Relaxed structures: MgTi2O5

Films of MgTi2O5 were cut with (001) or (010) faces. Each has the bulk's composition, and bare surfaces. The in-plane lattice was held at the bulk's, and all atoms relaxed.

The (010) surface of MgTi2O5 (Cmcm), 9.8 Å film, relaxed in PBE (Quantum ESPRESSO):
32
Lattice="10.1101 0 0 0 3.7465 0 0 0 21.9098" pbc="T T F"
O 0.824 0 6.445
O 4.231 0 6.445
Mg 2.528 0 7.525
Ti 5.528 0 7.554
Ti 9.637 0 7.554
O 7.583 0 7.834
O 5.659 1.873 8.004
O 9.506 1.873 8.004
O 2.528 1.873 8.695
Mg 7.583 1.873 8.889
O 0.646 0 9.186
O 4.409 0 9.186
Ti 0.759 1.873 9.675
Ti 4.296 1.873 9.675
O 6.218 1.873 10.504
O 8.947 1.873 10.504
O 1.163 1.873 11.405
O 3.892 1.873 11.405
Ti 5.814 1.873 12.235
Ti 9.351 1.873 12.235
O 5.701 0 12.724
O 9.464 0 12.724
Mg 2.528 1.873 13.021
O 7.583 1.873 13.215
O 0.604 1.873 13.906
O 4.451 1.873 13.906
O 2.528 0 14.076
Ti 0.473 0 14.355
Ti 4.582 0 14.355
Mg 7.583 0 14.385
O 5.879 0 15.465
O 9.286 0 15.465
